Relaxed structures: Pt2SSe3

Sheets with different numbers of (100) layers were taken from layered Pt2SSe3, stacked as in the bulk. Indices refer to the conventional cell of the ordered crystal (Pm). On the hexagonal axes of the simpler crystal in which S and Se aren't told apart, (100) is of the type {0001}. Each sheet stands free in vacuum, and its atoms and in-plane lattice relaxed.

Pt2SSe3 (Pm), relaxed in r2SCAN+D3(BJ) (VASP):
{"group": "Pm", "cell": {"a": 5.223, "b": 3.682, "c": 6.378, "beta": 90.12}, "sites": [["Pt", "1a", 0.0022, 0, 0.4961], ["Pt", "1b", 0.006, 0.5, 0.0038], ["S", "1a", 0.2295, 0, 0.1689], ["Se", "1a", 0.7603, 0, 0.8332], ["Se", "1b", 0.2567, 0.5, 0.6653], ["Se", "1b", 0.7454, 0.5, 0.3326]]}

Pt2SSe3 (Pm), relaxed in r2SCAN+rVV10 (VASP):
{"group": "Pm", "cell": {"a": 5.294, "b": 3.684, "c": 6.381, "beta": 90.13}, "sites": [["Pt", "1a", 0.0022, 0, 0.4961], ["Pt", "1b", 0.0059, 0.5, 0.0038], ["S", "1a", 0.2272, 0, 0.169], ["Se", "1a", 0.7626, 0, 0.8332], ["Se", "1b", 0.2542, 0.5, 0.6654], ["Se", "1b", 0.748, 0.5, 0.3325]]}

A sheet of Pt2SSe3 (Pm), 1 layer, relaxed in r2SCAN+D3(BJ) (VASP):
6
Lattice="3.6446 0 0 0 6.3128 0 0 0 15.6725" pbc="T T F"
Se 1.822 2.108 6.482
Se 0 5.257 6.548
Pt 0 3.134 7.85
Pt 1.822 0.022 7.859
S 0 1.06 9.054
Se 1.822 4.202 9.205

A sheet of Pt2SSe3 (Pm), 1 layer, relaxed in r2SCAN+rVV10 (VASP):
6
Lattice="3.6402 0 0 0 6.3155 0 0 0 15.6725" pbc="T T F"
Se 1.82 2.106 6.478
Se 0 5.257 6.545
Pt 0 3.135 7.849
Pt 1.82 0.022 7.858
S 0 1.062 9.058
Se 1.82 4.206 9.208

A sheet of Pt2SSe3 (Pm), 2 layers, relaxed in r2SCAN+D3(BJ) (VASP):
12
Lattice="3.6588 0 0 0 6.3385 0 0 0 20.6427" pbc="T T F"
Se 1.829 2.11 6.286
Se 0 5.269 6.358
Pt 1.829 0.016 7.664
Pt 0 3.137 7.656
S 0 1.055 8.843
Se 1.829 4.212 8.988
Se 1.829 2.099 11.663
Se 0 5.272 11.736
Pt 1.829 0.011 13.027
Pt 0 3.135 13.009
S 0 1.057 14.217
Se 1.829 4.203 14.367

A sheet of Pt2SSe3 (Pm), 2 layers, relaxed in r2SCAN+rVV10 (VASP):
12
Lattice="3.6606 0 0 0 6.3414 0 0 0 20.6427" pbc="T T F"
Se 1.83 2.112 6.256
Se 0 5.273 6.328
Pt 1.83 0.017 7.636
Pt 0 3.14 7.628
S 0 1.057 8.818
Se 1.83 4.215 8.964
Se 1.83 2.099 11.687
Se 0 5.273 11.76
Pt 0 3.135 13.037
Pt 1.83 0.01 13.056
S 0 1.057 14.247
Se 1.83 4.204 14.396
